Crystal record: CaFeNiSi2 (F222)

CaFeNiSi2 was modelled from CaFeNiSi2 (I-4m2) by rearranging the Fe and Ni atoms into a pattern of space group F222.

How was it computed?
Our DFT code relaxed the cell in r2SCAN, with our DFT code's soft PAW datasets, plane waves to 500 eV, Gaussian smearing of 0.1 eV. That geometry also served for the hybrid HSE06 (our DFT code). A copy was also relaxed with PBEsol (our DFT code) and the machine-learned potential SevenNet-0.

Computing times, on virtual CPUs of a shared AMD EPYC server
Method | k-points | One run
r2SCAN (our DFT code) | 7×7×7 | 2.5 min on 2 CPUs
r2SCAN (VASP) | 7×7×7 | not given
PBEsol (our DFT code) | 7×7×7 | 2.7 min on 1 CPU
OFR2 (VASP) | 7×7×7 | not given
r2SCAN+rVV10 (our DFT code) | 7×7×7 | 2.6 min on 1 CPU
HSE06 (our DFT code) | 7×7×7 | 2.3 min on 16 CPUs
SevenNet-0 | n/a | under 1 s on 1 CPU
One run is the wall time to compute the 15-atom cell from scratch, at fixed geometry with those k-points, plus any analysis of its bands, orbitals and charges, which differs between methods.

The properties listed below are for a state with no moment on Fe or Ni. HSE06 tends to make a metal's bands too wide and its moments too large, so a GGA is often nearer to measurement. The density of states is a broadened average over interpolated bands, and can be 20% or more from the value at the Fermi level itself.

Where are the atoms?
Orthorhombic, F222 (No. 22), with a = 5.499 Å, b = 9.910 Å, c = 16.524 Å
Si 16k (0.011, 0.132, 0.1664), 8f (0, 0.369, 0)
Ca 8g (0, 0, 0.3328), 4a (0, 0, 0)
Fe 8h (1/4, 1/4, 0.0811), 4c (1/4, 1/4, 1/4)
Ni 4d (1/4, 1/4, 3/4), 8h (1/4, 1/4, 0.5845)

What does the calculation predict?
Property | r2SCAN | HSE06 | PBEsol | SevenNet-0
Formation energy (eV/atom) | −0.482 | n/a | −0.626 | −0.593
Volume per atom (Å³) | 15.01 | n/a | 14.74 | 15.33
Bulk modulus (GPa) | n/a | n/a | n/a | 104
Density of states within 0.4 eV of E_F (states/eV per atom) | 0.50 | 0.28 | 0.58 | n/a

It has no band gap in r2SCAN. It has none in HSE06 either.

What is known of its stability?
At 0 K, SevenNet-0 finds no imaginary vibration in a supercell of 60 atoms.